Relaxed structures: HgAs2

The amount of Al in HgAs2 was varied, by putting it in place of one Hg atom in cells of 27, 18 and 12 atoms. In each cell the atoms and the lattice relaxed.

HgAs2 (P-3m1), relaxed in PBEsol (GPAW):
{"group": "P-3m1", "cell": {"a": 3.702, "c": 5.619}, "sites": [["As", "2d", "1/3", "2/3", 0.3762], ["Hg", "1a", 0, 0, 0]]}

Al substituting for Hg in HgAs2 (P-3m1), 11.1% Al, relaxed in PBEsol (GPAW):
27
Lattice="-0.0661 6.2242 6.3825 -5.3608 3.1756 -6.3877 -5.4286 -3.1384 6.4517" pbc="T T T"
As -6.992 2.148 -3.941
As -5.215 5.353 -3.754
As -3.509 2.154 -3.737
Hg -5.444 3.38 -0.036
Al -5.322 7.371 0.426
As -3.492 2.159 2.179
As -5.321 5.364 2.44
As -5.345 -1.029 2.508
As -7.179 2.148 2.506
As -8.985 5.255 2.594
As -1.657 5.301 2.631
As -5.224 1.16 3.716
As -3.555 4.157 3.748
As -1.795 1.107 3.75
As -7.069 4.234 3.835
As -5.341 7.358 4.042
As -8.86 1.12 4.091
Hg -2.266 2.867 6.271
Hg -3.476 6.084 6.35
Hg -5.157 -2.484 6.439
Hg -3.573 0.107 6.379
Hg -8.343 3.037 6.434
Hg -5.308 3.112 6.376
Hg -6.864 0.21 6.489
As -3.551 4.249 10.223
As -5.338 1.09 10.516
As -7.142 4.255 10.475

Al substituting for Hg in HgAs2 (P-3m1), 11.1% Al, relaxed in TM (VASP):
27
Lattice="0.0004 6.1146 7.0025 -5.2964 3.0569 -7.0021 -5.3016 -3.0603 7.0009" pbc="T T T"
As -6.843 2.064 -4.214
As -3.441 2.09 -4.109
As -5.167 5.187 -4.115
Hg -5.144 3.473 -0.01
Al -5.258 7.152 0.056
As -5.181 -0.959 2.69
As -6.952 2.109 2.692
As -3.417 2.105 2.652
As -8.764 5.132 2.844
As -5.166 5.275 2.786
As -1.621 5.161 2.887
As -5.173 1.09 4.091
As -6.909 4.12 4.124
As -3.456 4.091 4.149
As -8.644 1.117 4.228
As -1.716 1.08 4.15
As -5.166 7.209 4.354
Hg -5.117 -2.417 6.999
Hg -3.542 0.092 6.99
Hg -2.254 2.778 6.954
Hg -8.181 2.887 6.999
Hg -5.221 2.999 6.988
Hg -3.091 6.042 6.997
Hg -6.924 0.076 7.068
As -3.418 4.188 11.126
As -6.884 4.186 11.229
As -5.19 1.08 11.335

Al substituting for Hg in HgAs2 (P-3m1), 16.7% Al, relaxed in PBEsol (GPAW):
18
Lattice="0.1097 6.2053 -0.1151 -5.4106 -3.1977 -0.2364 0.7921 -0.2687 13.0665" pbc="T T T"
Al -4.413 -2.005 -0.16
Hg -1.66 2.803 -0.115
As -4.991 -1.432 2.441
As -1.301 4.849 2.395
As -3.158 1.729 2.467
As -5.045 0.704 3.757
As -3.123 3.838 3.8
As -1.453 0.686 3.944
Hg -3.23 -0.283 6.372
Hg -1.404 2.797 6.391
Hg 0.457 5.964 6.404
As -3.196 1.749 8.802
As -1.428 -1.288 8.94
As 0.381 1.867 8.991
As -3.315 -2.341 10.229
As -1.466 0.794 10.311
As 0.354 3.937 10.39
Hg -3.282 0.512 12.786

Al substituting for Hg in HgAs2 (P-3m1), 16.7% Al, relaxed in TM (VASP) (doubtful: it relaxed to a cell whose proportions differ from the given one's by over 8%):
18
Lattice="0.066 6.048 -0.1909 -5.3222 -3.0785 -0.3078 1.0008 -0.4129 14.0287" pbc="T T T"
Al -4.811 -1.895 -0.307
As -4.555 -1.61 2.493
As -2.703 1.427 2.488
As -0.939 4.514 2.54
As -4.6 0.488 3.791
As -2.799 3.494 3.835
As -1.097 0.503 4.123
Hg -4.693 2.607 6.552
Hg -3.035 -0.415 6.78
Hg -1.194 2.691 6.805
As -3.098 1.748 9.507
As -1.371 -1.231 9.714
As 0.396 1.804 9.772
As -3.255 -2.217 11.014
As -1.454 0.808 11.098
As 0.329 3.88 11.113
Hg -3.415 0.519 13.657
Hg -1.116 2.701 13.758
